Relaxed structures: Y2Pt6P

The amount of S in Y2Pt6P was varied, by putting it in place of one P atom in cells of 54 and 36 atoms. In each cell the atoms and the lattice relaxed.

Y2Pt6P (C2/m), relaxed in HSEsol:
{"group": "C2/m", "cell": {"a": 9.563, "b": 5.544, "c": 5.926, "beta": 103.27}, "sites": [["P", "2a", 0, 0, 0], ["Pt", "4i", 0.1265, 0, 0.7126], ["Pt", "8j", 0.1311, 0.2521, 0.3058], ["Y", "4i", 0.1421, 0.5, 0.8509]]}

Y2Pt6P (C2/m), relaxed in HSE06:
{"group": "C2/m", "cell": {"a": 9.651, "b": 5.593, "c": 5.962, "beta": 103.24}, "sites": [["P", "2a", 0, 0, 0], ["Pt", "4i", 0.1268, 0, 0.7138], ["Pt", "8j", 0.131, 0.252, 0.3047], ["Y", "4i", 0.1418, 0.5, 0.8499]]}

S substituting for P in Y2Pt6P (C2/m), 16.7% S, relaxed in r2SCAN:
{"group": "C2/m", "cell": {"a": 9.674, "b": 16.744, "c": 12.068, "beta": 103.93}, "sites": [["P", "2c", 0, 0, 0.5], ["P", "4g", 0, 0.3331, 0], ["P", "4h", 0, 0.3339, 0.5], ["Pt", "4i", 0.1239, 0, 0.3559], ["Pt", "4i", 0.1249, 0, 0.851], ["Pt", "8j", 0.1242, 0.3327, 0.8555], ["Pt", "8j", 0.1242, 0.3331, 0.3554], ["Pt", "8j", 0.1312, 0.4178, 0.1517], ["Pt", "8j", 0.1325, 0.4171, 0.6517], ["Pt", "8j", 0.1326, 0.2489, 0.6521], ["Pt", "8j", 0.1336, 0.2499, 0.1519], ["Pt", "8j", 0.134, 0.0844, 0.6517], ["Pt", "8j", 0.1354, 0.0853, 0.1581], ["S", "2a", 0, 0, 0], ["Y", "4i", 0.1411, 0.5, 0.4272], ["Y", "4i", 0.1439, 0.5, 0.9275], ["Y", "8j", 0.1413, 0.166, 0.9274], ["Y", "8j", 0.1416, 0.1667, 0.4263]]}

S substituting for P in Y2Pt6P (C2/m), 16.7% S, relaxed in PBEsol:
{"group": "C2/m", "cell": {"a": 9.596, "b": 16.634, "c": 11.981, "beta": 103.83}, "sites": [["P", "2c", 0, 0, 0.5], ["P", "4g", 0, 0.3332, 0], ["P", "4h", 0, 0.3337, 0.5], ["Pt", "4i", 0.1246, 0, 0.3554], ["Pt", "4i", 0.1251, 0, 0.8513], ["Pt", "8j", 0.1247, 0.3332, 0.3549], ["Pt", "8j", 0.1248, 0.3329, 0.8548], ["Pt", "8j", 0.1309, 0.418, 0.1529], ["Pt", "8j", 0.1319, 0.4175, 0.6529], ["Pt", "8j", 0.132, 0.2488, 0.6532], ["Pt", "8j", 0.1327, 0.2495, 0.153], ["Pt", "8j", 0.133, 0.0846, 0.6528], ["Pt", "8j", 0.1339, 0.0853, 0.158], ["S", "2a", 0, 0, 0], ["Y", "4i", 0.142, 0.5, 0.4274], ["Y", "4i", 0.1443, 0.5, 0.9277], ["Y", "8j", 0.1422, 0.1662, 0.9277], ["Y", "8j", 0.1424, 0.1667, 0.4268]]}

S substituting for P in Y2Pt6P (C2/m), 16.7% S, relaxed in HSEsol:
{"group": "C2/m", "cell": {"a": 9.574, "b": 16.611, "c": 11.892, "beta": 103.64}, "sites": [["P", "2c", 0, 0, 0.5], ["P", "4g", 0, 0.3331, 0], ["P", "4h", 0, 0.334, 0.5], ["Pt", "4i", 0.1251, 0, 0.853], ["Pt", "4i", 0.1252, 0, 0.3565], ["Pt", "8j", 0.1249, 0.3328, 0.8561], ["Pt", "8j", 0.1253, 0.3332, 0.3562], ["Pt", "8j", 0.131, 0.4176, 0.1522], ["Pt", "8j", 0.1316, 0.2491, 0.6525], ["Pt", "8j", 0.1319, 0.417, 0.6525], ["Pt", "8j", 0.1327, 0.2499, 0.1525], ["Pt", "8j", 0.1328, 0.0841, 0.6523], ["Pt", "8j", 0.1341, 0.0849, 0.1567], ["S", "2a", 0, 0, 0], ["Y", "4i", 0.141, 0.5, 0.4257], ["Y", "4i", 0.143, 0.5, 0.9262], ["Y", "8j", 0.1412, 0.1663, 0.9259], ["Y", "8j", 0.1415, 0.1667, 0.4249]]}

S substituting for P in Y2Pt6P (C2/m), 16.7% S, relaxed in HSE06:
{"group": "C2/m", "cell": {"a": 9.664, "b": 16.757, "c": 11.967, "beta": 103.63}, "sites": [["P", "2c", 0, 0, 0.5], ["P", "4g", 0, 0.3331, 0], ["P", "4h", 0, 0.3341, 0.5], ["Pt", "4i", 0.1254, 0, 0.3572], ["Pt", "4i", 0.1257, 0, 0.8532], ["Pt", "8j", 0.1252, 0.3327, 0.8568], ["Pt", "8j", 0.1256, 0.3332, 0.3569], ["Pt", "8j", 0.1306, 0.4176, 0.1515], ["Pt", "8j", 0.1316, 0.2491, 0.6519], ["Pt", "8j", 0.1318, 0.4169, 0.6518], ["Pt", "8j", 0.1327, 0.25, 0.1518], ["Pt", "8j", 0.1329, 0.084, 0.6516], ["Pt", "8j", 0.1345, 0.085, 0.1569], ["S", "2a", 0, 0, 0], ["Y", "4i", 0.1405, 0.5, 0.4252], ["Y", "4i", 0.1431, 0.5, 0.9258], ["Y", "8j", 0.1407, 0.1661, 0.9254], ["Y", "8j", 0.1411, 0.1667, 0.4243]]}

S substituting for P in Y2Pt6P (C2/m), 25% S, relaxed in r2SCAN:
{"group": "C2/m", "cell": {"a": 12.079, "b": 11.165, "c": 9.673, "beta": 103.91}, "sites": [["P", "2b", 0, 0.5, 0], ["P", "4h", 0, 0.2514, 0.5], ["Pt", "4i", 0.1441, 0.5, 0.8763], ["Pt", "4i", 0.1493, 0, 0.8753], ["Pt", "8j", 0.1442, 0.2499, 0.3758], ["Pt", "8j", 0.1512, 0.3736, 0.134], ["Pt", "8j", 0.1515, 0.3753, 0.6333], ["Pt", "8j", 0.1517, 0.1232, 0.6309], ["Pt", "8j", 0.1581, 0.1277, 0.1356], ["S", "2a", 0, 0, 0], ["Y", "4i", 0.0716, 0, 0.3557], ["Y", "4i", 0.0725, 0.5, 0.359], ["Y", "8j", 0.074, 0.249, 0.8592]]}

S substituting for P in Y2Pt6P (C2/m), 25% S, relaxed in PBEsol:
{"group": "C2/m", "cell": {"a": 11.992, "b": 11.09, "c": 9.593, "beta": 103.8}, "sites": [["P", "2b", 0, 0.5, 0], ["P", "4h", 0, 0.2509, 0.5], ["Pt", "4i", 0.1446, 0.5, 0.8755], ["Pt", "4i", 0.149, 0, 0.8751], ["Pt", "8j", 0.1449, 0.2499, 0.3752], ["Pt", "8j", 0.1525, 0.3733, 0.133], ["Pt", "8j", 0.1527, 0.3759, 0.6324], ["Pt", "8j", 0.1529, 0.123, 0.6308], ["Pt", "8j", 0.1579, 0.1277, 0.1341], ["S", "2a", 0, 0, 0], ["Y", "4i", 0.0716, 0, 0.3556], ["Y", "4i", 0.0723, 0.5, 0.3581], ["Y", "8j", 0.0734, 0.2493, 0.8581]]}

S substituting for P in Y2Pt6P (C2/m), 25% S, relaxed in HSEsol:
{"group": "C2/m", "cell": {"a": 11.905, "b": 11.075, "c": 9.573, "beta": 103.71}, "sites": [["P", "2b", 0, 0.5, 0], ["P", "4h", 0, 0.2516, 0.5], ["Pt", "4i", 0.1435, 0.5, 0.8753], ["Pt", "4i", 0.1474, 0, 0.8753], ["Pt", "8j", 0.1437, 0.25, 0.3751], ["Pt", "8j", 0.1519, 0.3741, 0.1331], ["Pt", "8j", 0.1521, 0.1235, 0.6308], ["Pt", "8j", 0.1524, 0.3753, 0.6327], ["Pt", "8j", 0.1566, 0.1272, 0.1342], ["S", "2a", 0, 0, 0], ["Y", "4i", 0.0731, 0, 0.3568], ["Y", "4i", 0.0742, 0.5, 0.3594], ["Y", "8j", 0.0754, 0.2495, 0.8592]]}

S substituting for P in Y2Pt6P (C2/m), 25% S, relaxed in HSE06:
{"group": "C2/m", "cell": {"a": 11.978, "b": 11.174, "c": 9.663, "beta": 103.67}, "sites": [["P", "2b", 0, 0.5, 0], ["P", "4h", 0, 0.252, 0.5], ["Pt", "4i", 0.1427, 0.5, 0.875], ["Pt", "4i", 0.1472, 0, 0.8747], ["Pt", "8j", 0.1429, 0.25, 0.3747], ["Pt", "8j", 0.1511, 0.3742, 0.1332], ["Pt", "8j", 0.1514, 0.1235, 0.6304], ["Pt", "8j", 0.1516, 0.3751, 0.6327], ["Pt", "8j", 0.1568, 0.1273, 0.1345], ["S", "2a", 0, 0, 0], ["Y", "4i", 0.0734, 0, 0.3566], ["Y", "4i", 0.0746, 0.5, 0.3598], ["Y", "8j", 0.0761, 0.2492, 0.8597]]}
